Computed properties of Pb3GeO6 (R-3)

This crystal was derived from Pb3SnO6 (R-3) by replacing Sn by Ge.

Method
Our DFT code relaxed the cell in r2SCAN, with our DFT code's soft PAW datasets, plane waves to 500 eV, Gaussian smearing of 0.02 eV. That geometry also served for the hybrid HSE06 (VASP). A copy was also relaxed with PBEsol (our DFT code).

Computing times, on virtual CPUs of a shared AMD EPYC server
Method | k-points | One run
r2SCAN (our DFT code) | 5×5×5 | 33 s on 1 CPU
PBEsol (our DFT code) | 5×5×5 | 17 s on 1 CPU
TPSS (VASP) | 5×5×5 | not given
TASK (VASP) | 5×5×5 | not given
M11 (VASP) | 3×3×3 | not given
HSE06 (VASP) | 3×3×3 | not given
RPA@r2SCAN (VASP) | n/a | not given
One run is the wall time to compute the 10-atom cell from scratch, at fixed geometry with those k-points, plus any analysis of its bands, orbitals and charges, which differs between methods. The RPA's time for a cell covers about twenty starts of its program, on the primitive cell and several k-meshes, which count as one run.

Spin-orbit coupling is left out of the properties listed below, though the crystal holds Pb.

Structure
The crystal is trigonal (R-3). Its primitive cell in extended XYZ format, in Å:
10
Lattice="2.9003 1.6745 -4.5367 0 -3.3489 -4.5367 -2.9003 1.6745 -4.5367" pbc="T T T"
O -1.469 -0.452 -7.95
O 1.469 0.452 -5.66
O 0.343 1.499 -7.95
O -0.343 -1.499 -5.66
O 1.126 -1.046 -7.95
O -1.126 1.046 -5.66
Ge 0 0 -6.805
Pb 0 0 0
Pb 0 0 -3.555
Pb 0 0 -10.055

Properties
Property | Method and value
Band gap (eV) | r2SCAN gives 0.67, HSE06 gives 1.10, PBEsol gives 0.47
Formation energy (eV/atom) | r2SCAN gives −1.259, PBEsol gives −1.183
Volume per atom (Å³) | r2SCAN gives 13.22, PBEsol gives 13.24
Mean static permittivity | r2SCAN gives 62.0
Bulk modulus (GPa) | PBEsol gives 121

In r2SCAN the gap is indirect; the valence edge is mainly O p and Pb s; the conduction edge is mainly O p and Pb s. M11 typically makes a semiconductor's gap 4.2 eV too wide. The hybrid M11 in the program VASP disagrees on the band gap, giving 5.62 eV.

Stability
At 0 K, r2SCAN finds no imaginary vibration at the zone centre. The RPA's numerical error is about 5 meV per atom in a crystal with a clear gap and 15 in one without, or at times three times that, so it doesn't resolve smaller differences. In RPA@r2SCAN (VASP), at the r2SCAN geometry, this crystal's formation energy from the elements is −1.274 eV/atom.